Crystal record: Ta2Se8ICl (P1)

This crystal was built from TaTe4I (P-1) by replacing 50% of the I by Cl in an ordered pattern, then replacing Te by Se.

How was it computed?
The geometry is from rev-vdW-DF2 (VASP, 450 eV cutoff). Single-point runs followed with the hybrid HSE06+D3(BJ) (VASP). Values from r2SCAN+D3(BJ) (VASP) follow a separate relaxation.

Computing times, on virtual CPUs of a shared Intel Xeon server
Method | k-points | One run
rev-vdW-DF2 (VASP) | 5×4×4 | 2.1 min on 4 CPUs
r2SCAN+D3(BJ) (VASP) | 5×4×4 | 3.7 min on 4 CPUs
mTASK (VASP) | 5×4×4 | 5.6 min on 2 CPUs
HSE06+D3(BJ) (VASP) | 3×3×3 | 10 min on 16 CPUs
One run is the wall time to compute the 12-atom cell from scratch, at fixed geometry with those k-points, plus any analysis of its bands, orbitals and charges, which differs between methods.

Spin-orbit coupling is left out of the properties listed below, though the crystal holds I. The formation energy's elemental references include the I2 molecule. The density of states is a broadened average over interpolated bands, and can be 20% or more from the value at the Fermi level itself.

Where are the atoms?
data_Ta2Se8ICl
_symmetry_space_group_name_H-M 'P1'
_symmetry_Int_Tables_number 1
_cell_length_a 6.422
_cell_length_b 7.165
_cell_length_c 7.715
_cell_angle_alpha 111.08
_cell_angle_beta 103.16
_cell_angle_gamma 101.51
loop_
_atom_site_label
_atom_site_fract_x
_atom_site_fract_y
_atom_site_fract_z
Se1 0.0288 0.8744 0.7135
Se2 0.971 0.1383 0.3017
Se3 0.1206 0.3312 0.6684
Se4 0.8832 0.6675 0.3385
Se5 0.3847 0.8552 0.1875
Se6 0.6147 0.1351 0.8128
Se7 0.4607 0.7466 0.5827
Se8 0.5233 0.2389 0.4029
Cl1 0.251 0.4235 0.0584
I1 0.752 0.5936 0.9302
Ta1 0.2542 0.9985 0.5002
Ta2 0.7557 0.9972 0.5033

What does the calculation predict?
Band gap (eV): rev-vdW-DF2 gives 0.12, HSE06+D3(BJ) gives 0.41, r2SCAN+D3(BJ) gives 0.00
Formation energy (eV/atom): rev-vdW-DF2 gives −0.544, r2SCAN+D3(BJ) gives −0.590
Volume per atom (Å³): rev-vdW-DF2 gives 25.55, r2SCAN+D3(BJ) gives 25.65
Density of states within 0.4 eV of E_F (states/eV per atom): r2SCAN+D3(BJ) gives 0.38

The rev-vdW-DF2 gap is so narrow that the bands may be crossed or inverted.